Relaxed structures: TiGeSi2O8

Biaxial strain was applied to TiGeSi2O8 in the (001) plane. Positive strain is tensile. Indices refer to the conventional cell of the ordered crystal (Immm). The atoms and the rest of the lattice relaxed, so that the only stress is the imposed one.

TiGeSi2O8 (Immm), relaxed in optB88-vdW (CP2K):
{"group": "Immm", "cell": {"a": 5.656, "b": 6.181, "c": 6.259}, "sites": [["Ge", "2c", 0, 0, 0.5], ["O", "4i", 0, 0, 0.1836], ["O", "4j", 0, 0.5, 0.3164], ["O", "8n", 0.2464, 0.2075, 0.5], ["Si", "4e", 0.2466, 0.5, 0.5], ["Ti", "2d", 0, 0.5, 0]]}

TiGeSi2O8 (Immm), -1.6% biaxial strain in the (001) plane, relaxed in r2SCAN (our DFT code):
{"group": "Immm", "cell": {"a": 5.493, "b": 6.021, "c": 6.22}, "sites": [["Ge", "2c", 0, 0, 0.5], ["O", "4i", 0, 0, 0.1855], ["O", "4j", 0, 0.5, 0.3151], ["O", "8n", 0.2436, 0.2082, 0.5], ["Si", "4e", 0.2471, 0.5, 0.5], ["Ti", "2d", 0, 0.5, 0]]}

TiGeSi2O8 (Immm), -1.6% biaxial strain in the (001) plane, relaxed in PBEsol (our DFT code):
{"group": "Immm", "cell": {"a": 5.501, "b": 6.04, "c": 6.229}, "sites": [["Ge", "2c", 0, 0, 0.5], ["O", "4i", 0, 0, 0.1854], ["O", "4j", 0, 0.5, 0.3148], ["O", "8n", 0.2449, 0.2081, 0.5], ["Si", "4e", 0.2469, 0.5, 0.5], ["Ti", "2d", 0, 0.5, 0]]}

TiGeSi2O8 (Immm), -1.6% biaxial strain in the (001) plane, relaxed in r2SCAN+D3(BJ) (our DFT code):
{"group": "Immm", "cell": {"a": 5.484, "b": 6.005, "c": 6.201}, "sites": [["Ge", "2c", 0, 0, 0.5], ["O", "4i", 0, 0, 0.1858], ["O", "4j", 0, 0.5, 0.3149], ["O", "8n", 0.2435, 0.2084, 0.5], ["Si", "4e", 0.2472, 0.5, 0.5], ["Ti", "2d", 0, 0.5, 0]]}

TiGeSi2O8 (Immm), -1.6% biaxial strain in the (001) plane, relaxed in optB88-vdW (CP2K):
{"group": "Immm", "cell": {"a": 5.565, "b": 6.082, "c": 6.28}, "sites": [["Ge", "2c", 0, 0, 0.5], ["O", "4i", 0, 0, 0.1838], ["O", "4j", 0, 0.5, 0.3158], ["O", "8n", 0.2455, 0.2082, 0.5], ["Si", "4e", 0.2468, 0.5, 0.5], ["Ti", "2d", 0, 0.5, 0]]}

TiGeSi2O8 (Immm), -0.8% biaxial strain in the (001) plane, relaxed in r2SCAN (our DFT code):
{"group": "Immm", "cell": {"a": 5.538, "b": 6.07, "c": 6.207}, "sites": [["Ge", "2c", 0, 0, 0.5], ["O", "4i", 0, 0, 0.1854], ["O", "4j", 0, 0.5, 0.3155], ["O", "8n", 0.2439, 0.2078, 0.5], ["Si", "4e", 0.247, 0.5, 0.5], ["Ti", "2d", 0, 0.5, 0]]}

TiGeSi2O8 (Immm), -0.8% biaxial strain in the (001) plane, relaxed in PBEsol (our DFT code):
{"group": "Immm", "cell": {"a": 5.545, "b": 6.089, "c": 6.217}, "sites": [["Ge", "2c", 0, 0, 0.5], ["O", "4i", 0, 0, 0.1852], ["O", "4j", 0, 0.5, 0.3152], ["O", "8n", 0.2452, 0.2077, 0.5], ["Si", "4e", 0.2468, 0.5, 0.5], ["Ti", "2d", 0, 0.5, 0]]}

TiGeSi2O8 (Immm), -0.8% biaxial strain in the (001) plane, relaxed in r2SCAN+D3(BJ) (our DFT code):
{"group": "Immm", "cell": {"a": 5.529, "b": 6.054, "c": 6.188}, "sites": [["Ge", "2c", 0, 0, 0.5], ["O", "4i", 0, 0, 0.1857], ["O", "4j", 0, 0.5, 0.3153], ["O", "8n", 0.2438, 0.208, 0.5], ["Si", "4e", 0.247, 0.5, 0.5], ["Ti", "2d", 0, 0.5, 0]]}

TiGeSi2O8 (Immm), -0.8% biaxial strain in the (001) plane, relaxed in optB88-vdW (CP2K):
{"group": "Immm", "cell": {"a": 5.611, "b": 6.131, "c": 6.269}, "sites": [["Ge", "2c", 0, 0, 0.5], ["O", "4i", 0, 0, 0.1837], ["O", "4j", 0, 0.5, 0.3161], ["O", "8n", 0.246, 0.2078, 0.5], ["Si", "4e", 0.2467, 0.5, 0.5], ["Ti", "2d", 0, 0.5, 0]]}

TiGeSi2O8 (Immm), +0.8% biaxial strain in the (001) plane, relaxed in r2SCAN (our DFT code):
{"group": "Immm", "cell": {"a": 5.627, "b": 6.168, "c": 6.184}, "sites": [["Ge", "2c", 0, 0, 0.5], ["O", "4i", 0, 0, 0.1852], ["O", "4j", 0, 0.5, 0.3162], ["O", "8n", 0.2444, 0.207, 0.5], ["Si", "4e", 0.2467, 0.5, 0.5], ["Ti", "2d", 0, 0.5, 0]]}

TiGeSi2O8 (Immm), +0.8% biaxial strain in the (001) plane, relaxed in PBEsol (our DFT code):
{"group": "Immm", "cell": {"a": 5.635, "b": 6.187, "c": 6.194}, "sites": [["Ge", "2c", 0, 0, 0.5], ["O", "4i", 0, 0, 0.185], ["O", "4j", 0, 0.5, 0.3159], ["O", "8n", 0.2458, 0.2068, 0.5], ["Si", "4e", 0.2465, 0.5, 0.5], ["Ti", "2d", 0, 0.5, 0]]}

TiGeSi2O8 (Immm), +0.8% biaxial strain in the (001) plane, relaxed in r2SCAN+D3(BJ) (our DFT code):
{"group": "Immm", "cell": {"a": 5.618, "b": 6.151, "c": 6.165}, "sites": [["Ge", "2c", 0, 0, 0.5], ["O", "4i", 0, 0, 0.1855], ["O", "4j", 0, 0.5, 0.316], ["O", "8n", 0.2444, 0.2072, 0.5], ["Si", "4e", 0.2468, 0.5, 0.5], ["Ti", "2d", 0, 0.5, 0]]}

TiGeSi2O8 (Immm), +0.8% biaxial strain in the (001) plane, relaxed in optB88-vdW (CP2K):
{"group": "Immm", "cell": {"a": 5.701, "b": 6.23, "c": 6.249}, "sites": [["Ge", "2c", 0, 0, 0.5], ["O", "4i", 0, 0, 0.1836], ["O", "4j", 0, 0.5, 0.3167], ["O", "8n", 0.2468, 0.2072, 0.5], ["Si", "4e", 0.2464, 0.5, 0.5], ["Ti", "2d", 0, 0.5, 0]]}

TiGeSi2O8 (Immm), +1.6% biaxial strain in the (001) plane, relaxed in r2SCAN (our DFT code):
{"group": "Immm", "cell": {"a": 5.672, "b": 6.173, "c": 6.217}, "sites": [["Ge", "2c", 0, 0, 0.5], ["O", "4g", 0, 0.1835, 0], ["O", "4h", 0, 0.3149, 0.5], ["O", "8m", 0.2447, 0, 0.2934], ["Si", "4e", 0.2466, 0, 0], ["Ti", "2d", 0, 0.5, 0]]}

TiGeSi2O8 (Immm), +1.6% biaxial strain in the (001) plane, relaxed in PBEsol (our DFT code):
{"group": "Immm", "cell": {"a": 5.68, "b": 6.183, "c": 6.236}, "sites": [["Ge", "2c", 0, 0, 0.5], ["O", "4g", 0, 0.1838, 0], ["O", "4h", 0, 0.3152, 0.5], ["O", "8m", 0.2461, 0, 0.2936], ["Si", "4e", 0.2463, 0, 0], ["Ti", "2d", 0, 0.5, 0]]}

TiGeSi2O8 (Immm), +1.6% biaxial strain in the (001) plane, relaxed in r2SCAN+D3(BJ) (our DFT code):
{"group": "Immm", "cell": {"a": 5.663, "b": 6.154, "c": 6.2}, "sites": [["Ge", "2c", 0, 0, 0.5], ["O", "4g", 0, 0.1837, 0], ["O", "4h", 0, 0.3146, 0.5], ["O", "8m", 0.2446, 0, 0.2931], ["Si", "4e", 0.2466, 0, 0], ["Ti", "2d", 0, 0.5, 0]]}

TiGeSi2O8 (Immm), +1.6% biaxial strain in the (001) plane, relaxed in optB88-vdW (CP2K):
{"group": "Immm", "cell": {"a": 5.746, "b": 6.24, "c": 6.28}, "sites": [["Ge", "2c", 0, 0, 0.5], ["O", "4g", 0, 0.1829, 0], ["O", "4h", 0, 0.3165, 0.5], ["O", "8m", 0.2473, 0, 0.2932], ["Si", "4e", 0.2463, 0, 0], ["Ti", "2d", 0, 0.5, 0]]}

TiGeSi2O8 (Immm), +1.6% biaxial strain in the (001) plane, other dimensions held, relaxed in r2SCAN (our DFT code):
{"group": "Immm", "cell": {"a": 5.672, "b": 6.195, "c": 6.217}, "sites": [["Ge", "2c", 0, 0, 0.5], ["O", "4g", 0, 0.1834, 0], ["O", "4h", 0, 0.3152, 0.5], ["O", "8m", 0.2446, 0, 0.2936], ["Si", "4e", 0.2465, 0, 0], ["Ti", "2d", 0, 0.5, 0]]}

TiGeSi2O8 (Immm), +1.6% biaxial strain in the (001) plane, other dimensions held, relaxed in PBEsol (our DFT code):
{"group": "Immm", "cell": {"a": 5.68, "b": 6.205, "c": 6.236}, "sites": [["Ge", "2c", 0, 0, 0.5], ["O", "4g", 0, 0.1837, 0], ["O", "4h", 0, 0.3154, 0.5], ["O", "8m", 0.2461, 0, 0.2937], ["Si", "4e", 0.2463, 0, 0], ["Ti", "2d", 0, 0.5, 0]]}

TiGeSi2O8 (Immm), +1.6% biaxial strain in the (001) plane, other dimensions held, relaxed in r2SCAN+D3(BJ) (our DFT code):
{"group": "Immm", "cell": {"a": 5.663, "b": 6.177, "c": 6.2}, "sites": [["Ge", "2c", 0, 0, 0.5], ["O", "4g", 0, 0.1836, 0], ["O", "4h", 0, 0.3149, 0.5], ["O", "8m", 0.2446, 0, 0.2933], ["Si", "4e", 0.2466, 0, 0], ["Ti", "2d", 0, 0.5, 0]]}

TiGeSi2O8 (Immm), +1.6% biaxial strain in the (001) plane, other dimensions held, relaxed in optB88-vdW (CP2K):
{"group": "Immm", "cell": {"a": 5.746, "b": 6.259, "c": 6.28}, "sites": [["Ge", "2c", 0, 0, 0.5], ["O", "4g", 0, 0.1829, 0], ["O", "4h", 0, 0.3169, 0.5], ["O", "8m", 0.2472, 0, 0.2933], ["Si", "4e", 0.2463, 0, 0], ["Ti", "2d", 0, 0.5, 0]]}
